Computed properties of TiRhCoSn (R3m)

The starting structure is a calculated one from the Open Quantum Materials Database.

Structure relaxed by PBEsol in the program VASP. Also run on that structure: r2SCAN (VASP) and MS1 (VASP). Relaxed separately: the machine-learned potential PET-OMat-S.

Computing times, on virtual CPUs of a shared Intel Xeon server
Method | k-points | One run
PBEsol (VASP) | 10×10×10 | not given
r2SCAN (VASP) | 10×10×10 | not given
MS1 (VASP) | 10×10×10 | not given
PET-OMat-S | n/a | under 1 s on 1 CPU
PBEsol+DMFT (w2dynamics) | 14×14×14 | 11 min on 8 CPUs
One run is the wall time to compute the 8-atom cell from scratch, at fixed geometry with those k-points, plus any analysis of its bands, orbitals and charges, which differs between methods. DMFT's k-points and times are for primitive cells, which can have fewer atoms, and one run covers its bands and all the iterations of its loop.

The relaxed crystal lies within 0.1 Å of the higher symmetry F-43m. In a test of crystals so near a higher symmetry, about one in twenty had stopped over 1 meV per atom short of its minimum. MS1 is a meta-GGA “made simple”, with one fitted parameter. MS1 typically makes a semiconductor's gap 0.6 eV too narrow. Bulk TiRhCoSn was computed with one antiparallel order, which can lower its symmetry. At its relaxed geometry under PBEsol, the parallel order ends about 40 meV per magnetic atom higher, and no other order was tried.

The crystal is trigonal (R3m). Its 8-atom cell in extended XYZ format, in Å:
8
Lattice="0 3.0788 3.0788 3.0788 -3.0788 0 3.0836 6.1624 -3.0836" pbc="T T T"
Ti 6.161 3.082 -3.082
Ti 3.08 3.08 -0.001
Co 1.551 4.63 1.528
Co 4.632 4.632 -1.553
Rh 1.533 1.533 1.546
Rh 4.614 1.535 -1.535
Sn 3.079 0 0
Sn 3.082 6.16 -0.003

Band gap (eV): PBEsol gives 0.17, r2SCAN gives 0.35, MS1 gives 0.30
Formation energy (eV/atom): PBEsol gives −0.542, PET-OMat-S gives −0.512
Volume per atom (Å³): PBEsol gives 14.61, PET-OMat-S gives 15.24
Bulk modulus (GPa): PET-OMat-S gives 169

Dynamical mean-field theory (PBEsol+DMFT in w2dynamics; U = 7.3 eV and J = 0.88 eV on Co d; U = 4.5 eV and J = 0.67 eV on Rh d; U = 3.7 eV and J = 0.57 eV on Ti d) describes the paramagnet at 600 K. Such results depend on U and J. The paramagnet is a bad metal, in which d electrons of Co scatter too strongly to form quasiparticles, so it has no mass enhancement. It has unscreened d moments of up to 1.0 μB.

At 0 K, PET-OMat-S finds no imaginary vibration in a supercell of 32 atoms.